Relaxed structures: Ti3C

In Ti3C, every Ti atom was replaced by Cr, Zr or Hf. Each began in the structure of Ti3C, and the atoms and the lattice relaxed within its symmetry.

Ti3C (Immm), relaxed in LDA (VASP):
{"group": "Immm", "cell": {"a": 3.015, "b": 4.126, "c": 8.904}, "sites": [["C", "2d", 0, 0.5, 0], ["Ti", "2a", 0, 0, 0], ["Ti", "4i", 0, 0, 0.3412]]}

Ti3C (Immm), relaxed in MS1 (VASP):
{"group": "Immm", "cell": {"a": 3.088, "b": 4.186, "c": 9.069}, "sites": [["C", "2d", 0, 0.5, 0], ["Ti", "2a", 0, 0, 0], ["Ti", "4i", 0, 0, 0.3415]]}

Ti3C (Immm), relaxed in HSE06 (our DFT code):
{"group": "Immm", "cell": {"a": 3.072, "b": 4.135, "c": 9.058}, "sites": [["C", "2d", 0, 0.5, 0], ["Ti", "2a", 0, 0, 0], ["Ti", "4i", 0, 0, 0.3437]]}

Ti3C (Immm), relaxed in HSEsol (our DFT code):
{"group": "Immm", "cell": {"a": 3.048, "b": 4.111, "c": 8.988}, "sites": [["C", "2d", 0, 0.5, 0], ["Ti", "2a", 0, 0, 0], ["Ti", "4i", 0, 0, 0.3432]]}

Cr3C (Immm), unstable to distortion according to a learned potential, relaxed in PBEsol (our DFT code):
{"group": "Immm", "cell": {"a": 2.673, "b": 3.896, "c": 7.712}, "sites": [["C", "2d", 0, 0.5, 0], ["Cr", "2a", 0, 0, 0], ["Cr", "4i", 0, 0, 0.3238]]}

Cr3C (Immm), unstable to distortion according to a learned potential, relaxed in MS1 (VASP):
{"group": "Immm", "cell": {"a": 2.671, "b": 3.929, "c": 7.69}, "sites": [["C", "2d", 0, 0.5, 0], ["Cr", "2a", 0, 0, 0], ["Cr", "4i", 0, 0, 0.32]]}

Cr3C (Immm), unstable to distortion according to a learned potential, relaxed in HSE06 (our DFT code):
{"group": "Immm", "cell": {"a": 2.641, "b": 3.914, "c": 7.635}, "sites": [["C", "2d", 0, 0.5, 0], ["Cr", "2a", 0, 0, 0], ["Cr", "4i", 0, 0, 0.3205]]}

Cr3C (Immm), unstable to distortion according to a learned potential, relaxed in HSEsol (our DFT code):
{"group": "Immm", "cell": {"a": 2.624, "b": 3.886, "c": 7.576}, "sites": [["C", "2d", 0, 0.5, 0], ["Cr", "2a", 0, 0, 0], ["Cr", "4i", 0, 0, 0.3201]]}

Zr3C (Immm), relaxed in LDA (VASP):
{"group": "Immm", "cell": {"a": 3.272, "b": 4.521, "c": 9.877}, "sites": [["C", "2d", 0, 0.5, 0], ["Zr", "2a", 0, 0, 0], ["Zr", "4i", 0, 0, 0.3435]]}

Zr3C (Immm), relaxed in MS1 (VASP):
{"group": "Immm", "cell": {"a": 3.338, "b": 4.582, "c": 10.056}, "sites": [["C", "2d", 0, 0.5, 0], ["Zr", "2a", 0, 0, 0], ["Zr", "4i", 0, 0, 0.3451]]}

Zr3C (Immm), relaxed in HSE06 (our DFT code):
{"group": "Immm", "cell": {"a": 3.346, "b": 4.549, "c": 10.073}, "sites": [["C", "2d", 0, 0.5, 0], ["Zr", "2a", 0, 0, 0], ["Zr", "4i", 0, 0, 0.3464]]}

Zr3C (Immm), relaxed in HSEsol (our DFT code):
{"group": "Immm", "cell": {"a": 3.32, "b": 4.524, "c": 10.002}, "sites": [["C", "2d", 0, 0.5, 0], ["Zr", "2a", 0, 0, 0], ["Zr", "4i", 0, 0, 0.3459]]}

Hf3C (Immm), relaxed in r2SCAN (our DFT code):
{"group": "Immm", "cell": {"a": 3.311, "b": 4.502, "c": 9.811}, "sites": [["C", "2d", 0, 0.5, 0], ["Hf", "2a", 0, 0, 0], ["Hf", "4i", 0, 0, 0.3429]]}

Hf3C (Immm), relaxed in PBEsol (our DFT code):
{"group": "Immm", "cell": {"a": 3.269, "b": 4.48, "c": 9.722}, "sites": [["C", "2d", 0, 0.5, 0], ["Hf", "2a", 0, 0, 0], ["Hf", "4i", 0, 0, 0.3421]]}

Hf3C (Immm), relaxed in MS1 (VASP):
{"group": "Immm", "cell": {"a": 3.279, "b": 4.492, "c": 9.752}, "sites": [["C", "2d", 0, 0.5, 0], ["Hf", "2a", 0, 0, 0], ["Hf", "4i", 0, 0, 0.3427]]}

Hf3C (Immm), relaxed in HSE06 (our DFT code):
{"group": "Immm", "cell": {"a": 3.321, "b": 4.498, "c": 9.851}, "sites": [["C", "2d", 0, 0.5, 0], ["Hf", "2a", 0, 0, 0], ["Hf", "4i", 0, 0, 0.344]]}

Hf3C (Immm), relaxed in HSEsol (our DFT code):
{"group": "Immm", "cell": {"a": 3.294, "b": 4.471, "c": 9.775}, "sites": [["C", "2d", 0, 0.5, 0], ["Hf", "2a", 0, 0, 0], ["Hf", "4i", 0, 0, 0.3436]]}

Hf3C (Immm), held on the lattice of Ti3C, relaxed in r2SCAN (our DFT code):
{"group": "Immm", "cell": {"a": 3.082, "b": 4.173, "c": 9.082}, "sites": [["C", "2d", 0, 0.5, 0], ["Hf", "2a", 0, 0, 0], ["Hf", "4i", 0, 0, 0.3345]]}

Hf3C (Immm), held on the lattice of Ti3C, relaxed in PBEsol (our DFT code):
{"group": "Immm", "cell": {"a": 3.046, "b": 4.156, "c": 8.984}, "sites": [["C", "2d", 0, 0.5, 0], ["Hf", "2a", 0, 0, 0], ["Hf", "4i", 0, 0, 0.3327]]}

Hf3C (Immm), held on the lattice of Ti3C, relaxed in MS1 (VASP):
{"group": "Immm", "cell": {"a": 3.088, "b": 4.186, "c": 9.069}, "sites": [["C", "2d", 0, 0.5, 0], ["Hf", "2a", 0, 0, 0], ["Hf", "4i", 0, 0, 0.3345]]}

Hf3C (Immm), held on the lattice of Ti3C, relaxed in HSE06 (our DFT code):
{"group": "Immm", "cell": {"a": 3.071, "b": 4.136, "c": 9.056}, "sites": [["C", "2d", 0, 0.5, 0], ["Hf", "2a", 0, 0, 0], ["Hf", "4i", 0, 0, 0.3353]]}

Hf3C (Immm), held on the lattice of Ti3C, relaxed in HSEsol (our DFT code):
{"group": "Immm", "cell": {"a": 3.048, "b": 4.111, "c": 8.989}, "sites": [["C", "2d", 0, 0.5, 0], ["Hf", "2a", 0, 0, 0], ["Hf", "4i", 0, 0, 0.3348]]}
